Relaxed structures: LiNbO3

A uniaxial stress strained LiNbO3 along [010]. Positive strain is tensile. Indices refer to the conventional cell of the ordered crystal (P21/c). The atoms and the rest of the lattice relaxed, so that the only stress is the imposed one.

LiNbO3 (P21/c), +1% uniaxial strain along [010], relaxed in PBEsol (VASP):
{"group": "P2_1/c", "cell": {"a": 6.156, "b": 8.269, "c": 9.395, "beta": 90.19}, "sites": [["Li", "4e", 0.2249, 0.6189, 0.2297], ["Li", "4e", 0.4819, 0.6836, 0.9816], ["Nb", "4e", 0.0027, 0.1957, 0.9981], ["Nb", "4e", 0.2617, 0.5009, 0.7431], ["O", "4e", 0.0633, 0.011, 0.8693], ["O", "4e", 0.0736, 0.1356, 0.3746], ["O", "4e", 0.1746, 0.6898, 0.8665], ["O", "4e", 0.2743, 0.1818, 0.1036], ["O", "4e", 0.2989, 0.6617, 0.5989], ["O", "4e", 0.4877, 0.5279, 0.159]]}

LiNbO3 (P21/c), +2% uniaxial strain along [010], relaxed in PBEsol (VASP):
{"group": "P2_1/c", "cell": {"a": 6.12, "b": 8.351, "c": 9.374, "beta": 90.27}, "sites": [["Li", "4e", 0.2248, 0.6208, 0.2297], ["Li", "4e", 0.4819, 0.6835, 0.9821], ["Nb", "4e", 0.0043, 0.1945, 0.9976], ["Nb", "4e", 0.2616, 0.5019, 0.7438], ["O", "4e", 0.0641, 0.0103, 0.8691], ["O", "4e", 0.0762, 0.1376, 0.3748], ["O", "4e", 0.1722, 0.689, 0.8674], ["O", "4e", 0.2769, 0.1788, 0.1035], ["O", "4e", 0.299, 0.6619, 0.5997], ["O", "4e", 0.486, 0.5265, 0.1582]]}
